Crystal record: YSc4 (I4/mmm)

The starting structure is a calculated one from the Alexandria database (agm003273209).

How was it computed?
The geometry is from r2SCAN (our DFT code, 500 eV cutoff) under symmetry constraints. Single-point runs followed with the hybrid HSE06 (our DFT code). Values from PBEsol (our DFT code) and the machine-learned potential PET-OMAD-S follow a separate relaxation.

Computing times, on virtual CPUs of a shared AMD EPYC server
Method | k-points | One run
r2SCAN (our DFT code) | 10×10×10 | 66 s on 1 CPU
r2SCAN (VASP) | 10×10×10 | not given
PBEsol (our DFT code) | 10×10×10 | 34 s on 1 CPU
rMS-RPBEl (VASP) | 10×10×10 | not given
r2SCAN+SOC (our DFT code) | 10×10×10 | 86 s on 2 CPUs
HSE06 (our DFT code) | 10×10×10 | 39 s on 12 CPUs
HISS (our DFT code) | 10×10×10 | 42 s on 12 CPUs
PET-OMAD-S | n/a | under 1 s on 1 CPU
One run is the wall time to compute the 5-atom cell from scratch, at fixed geometry with those k-points, plus any analysis of its bands, orbitals and charges, which differs between methods.

HSE06 tends to make a metal's bands too wide and its moments too large, so a GGA is often nearer to measurement. The density of states is a broadened average over interpolated bands, and can be 20% or more from the value at the Fermi level itself.

Where are the atoms?
data_YSc4
_symmetry_space_group_name_H-M 'I4/mmm'
_symmetry_Int_Tables_number 139
_cell_length_a 3.377
_cell_length_b 3.377
_cell_length_c 23.322
_cell_angle_alpha 90
_cell_angle_beta 90
_cell_angle_gamma 90
loop_
_atom_site_label
_atom_site_fract_x
_atom_site_fract_y
_atom_site_fract_z
Sc1 0 0 0.2021
Sc2 0 0 0.3931
Y1 0 0 0

What does the calculation predict?
Formation energy (eV/atom): r2SCAN gives 0.075, PBEsol gives 0.060, PET-OMAD-S gives 0.055
Volume per atom (Å³): r2SCAN gives 26.60, PBEsol gives 24.98, PET-OMAD-S gives 24.93
Bulk modulus (GPa): PBEsol gives 51, PET-OMAD-S gives 47
Density of states at E_F (states/eV per atom): r2SCAN gives 1.92, HSE06 gives 1.50, PBEsol gives 1.81
Shear modulus (GPa): PBEsol gives 24, PET-OMAD-S gives 25
Debye temperature from elasticity (K): PBEsol gives 296, PET-OMAD-S gives 300

It has no band gap in r2SCAN, and the states at the Fermi level are mainly Sc d. It has none in HSE06 or HISS either.

What is known of its stability?
At 0 K, PBEsol finds no imaginary vibration at the zone centre. In r2SCAN it is unstable against its elements.